Relaxed structures: CoNi4Si10

Biaxial strain was applied to CoNi4Si10 in the (001) plane. Positive strain is tensile. Indices refer to the conventional cell of the ordered crystal (C2/m). On the cubic axes of the simpler crystal in which Co and Ni aren't told apart, (001) is of the type {311}. The atoms and the rest of the lattice relaxed, so that the only stress is the imposed one.

CoNi4Si10 (C2/m), relaxed in PBEsol (VASP):
{"group": "C2/m", "cell": {"a": 12.592, "b": 3.802, "c": 9.275, "beta": 119.8}, "sites": [["Co", "2c", 0, 0, 0.5], ["Ni", "4i", 0.1011, 0.5, 0.9025], ["Ni", "4i", 0.199, 0, 0.3], ["Si", "4i", 0.0014, 0, 0.7482], ["Si", "4i", 0.0986, 0.5, 0.6473], ["Si", "4i", 0.0994, 0.5, 0.1518], ["Si", "4i", 0.1982, 0, 0.55], ["Si", "4i", 0.2007, 0, 0.0516]]}

CoNi4Si10 (C2/m), -1% biaxial strain in the (001) plane, relaxed in PBEsol (VASP):
{"group": "C2/m", "cell": {"a": 12.466, "b": 3.764, "c": 9.29, "beta": 118.8}, "sites": [["Co", "2c", 0, 0, 0.5], ["Ni", "4i", 0.1009, 0.5, 0.9022], ["Ni", "4i", 0.1993, 0, 0.2999], ["Si", "4i", 0.0014, 0, 0.7476], ["Si", "4i", 0.0979, 0.5, 0.6473], ["Si", "4i", 0.0999, 0.5, 0.1515], ["Si", "4i", 0.1985, 0, 0.5494], ["Si", "4i", 0.2004, 0, 0.0518]]}

CoNi4Si10 (C2/m), -1% biaxial strain in the (001) plane, relaxed in PBE (CP2K):
{"group": "C2/m", "cell": {"a": 12.59, "b": 3.801, "c": 9.39, "beta": 118.74}, "sites": [["Co", "2c", 0, 0, 0.5], ["Ni", "4i", 0.1008, 0.5, 0.9018], ["Ni", "4i", 0.1994, 0, 0.2999], ["Si", "4i", 0.0014, 0, 0.7472], ["Si", "4i", 0.0977, 0.5, 0.647], ["Si", "4i", 0.0999, 0.5, 0.1514], ["Si", "4i", 0.1984, 0, 0.5494], ["Si", "4i", 0.2003, 0, 0.0517]]}

CoNi4Si10 (C2/m), -0.5% biaxial strain in the (001) plane, relaxed in PBEsol (VASP):
{"group": "C2/m", "cell": {"a": 12.529, "b": 3.783, "c": 9.281, "beta": 119.3}, "sites": [["Co", "2c", 0, 0, 0.5], ["Ni", "4i", 0.101, 0.5, 0.9024], ["Ni", "4i", 0.1991, 0, 0.2999], ["Si", "4i", 0.0014, 0, 0.748], ["Si", "4i", 0.0983, 0.5, 0.6473], ["Si", "4i", 0.0996, 0.5, 0.1517], ["Si", "4i", 0.1984, 0, 0.5497], ["Si", "4i", 0.2006, 0, 0.0517]]}

CoNi4Si10 (C2/m), -0.5% biaxial strain in the (001) plane, relaxed in PBE (CP2K):
{"group": "C2/m", "cell": {"a": 12.653, "b": 3.82, "c": 9.38, "beta": 119.22}, "sites": [["Co", "2c", 0, 0, 0.5], ["Ni", "4i", 0.1009, 0.5, 0.902], ["Ni", "4i", 0.1993, 0, 0.3], ["Si", "4i", 0.0013, 0, 0.7476], ["Si", "4i", 0.098, 0.5, 0.647], ["Si", "4i", 0.0997, 0.5, 0.1516], ["Si", "4i", 0.1982, 0, 0.5497], ["Si", "4i", 0.2005, 0, 0.0516]]}

CoNi4Si10 (C2/m), +0.5% biaxial strain in the (001) plane, relaxed in PBEsol (VASP):
{"group": "C2/m", "cell": {"a": 12.655, "b": 3.821, "c": 9.271, "beta": 120.29}, "sites": [["Co", "2c", 0, 0, 0.5], ["Ni", "4i", 0.1012, 0.5, 0.9026], ["Ni", "4i", 0.1988, 0, 0.3], ["Si", "4i", 0.0014, 0, 0.7484], ["Si", "4i", 0.0989, 0.5, 0.6473], ["Si", "4i", 0.0991, 0.5, 0.1519], ["Si", "4i", 0.198, 0, 0.5502], ["Si", "4i", 0.2009, 0, 0.0515]]}

CoNi4Si10 (C2/m), +0.5% biaxial strain in the (001) plane, relaxed in PBE (CP2K):
{"group": "C2/m", "cell": {"a": 12.78, "b": 3.859, "c": 9.368, "beta": 120.2}, "sites": [["Co", "2c", 0, 0, 0.5], ["Ni", "4i", 0.1011, 0.5, 0.9024], ["Ni", "4i", 0.1987, 0, 0.3], ["Si", "4i", 0.0014, 0, 0.7481], ["Si", "4i", 0.0987, 0.5, 0.647], ["Si", "4i", 0.0992, 0.5, 0.1519], ["Si", "4i", 0.1979, 0, 0.5503], ["Si", "4i", 0.2009, 0, 0.0516]]}

CoNi4Si10 (C2/m), +1% biaxial strain in the (001) plane, relaxed in PBEsol (VASP):
{"group": "C2/m", "cell": {"a": 12.718, "b": 3.84, "c": 9.267, "beta": 120.72}, "sites": [["Co", "2c", 0, 0, 0.5], ["Ni", "4i", 0.1013, 0.5, 0.9027], ["Ni", "4i", 0.1986, 0, 0.3], ["Si", "4i", 0.0014, 0, 0.7487], ["Si", "4i", 0.0989, 0.5, 0.1521], ["Si", "4i", 0.0991, 0.5, 0.6472], ["Si", "4i", 0.1979, 0, 0.5505], ["Si", "4i", 0.201, 0, 0.0514]]}

CoNi4Si10 (C2/m), +1% biaxial strain in the (001) plane, relaxed in PBE (CP2K):
{"group": "C2/m", "cell": {"a": 12.844, "b": 3.878, "c": 9.365, "beta": 120.67}, "sites": [["Co", "2c", 0, 0, 0.5], ["Ni", "4i", 0.1012, 0.5, 0.9025], ["Ni", "4i", 0.1986, 0, 0.3], ["Si", "4i", 0.0014, 0, 0.7484], ["Si", "4i", 0.099, 0.5, 0.1521], ["Si", "4i", 0.099, 0.5, 0.647], ["Si", "4i", 0.1978, 0, 0.5505], ["Si", "4i", 0.201, 0, 0.0515]]}

CoNi4Si10 (C2/m), +1% biaxial strain in the (001) plane, other dimensions held, relaxed in PBEsol (VASP):
{"group": "C2/m", "cell": {"a": 12.718, "b": 3.84, "c": 9.298, "beta": 120.05}, "sites": [["Co", "2c", 0, 0, 0.5], ["Ni", "4i", 0.1011, 0.5, 0.9025], ["Ni", "4i", 0.1989, 0, 0.3], ["Si", "4i", 0.0013, 0, 0.7485], ["Si", "4i", 0.0987, 0.5, 0.6469], ["Si", "4i", 0.0992, 0.5, 0.1522], ["Si", "4i", 0.1979, 0, 0.5504], ["Si", "4i", 0.2009, 0, 0.0512]]}

CoNi4Si10 (C2/m), +1% biaxial strain in the (001) plane, other dimensions held, relaxed in PBE (CP2K):
{"group": "C2/m", "cell": {"a": 12.844, "b": 3.878, "c": 9.396, "beta": 119.97}, "sites": [["Co", "2c", 0, 0, 0.5], ["Ni", "4i", 0.101, 0.5, 0.9022], ["Ni", "4i", 0.1988, 0, 0.3001], ["Si", "4i", 0.0013, 0, 0.7482], ["Si", "4i", 0.0986, 0.5, 0.6467], ["Si", "4i", 0.0992, 0.5, 0.1522], ["Si", "4i", 0.1978, 0, 0.5504], ["Si", "4i", 0.2009, 0, 0.0513]]}
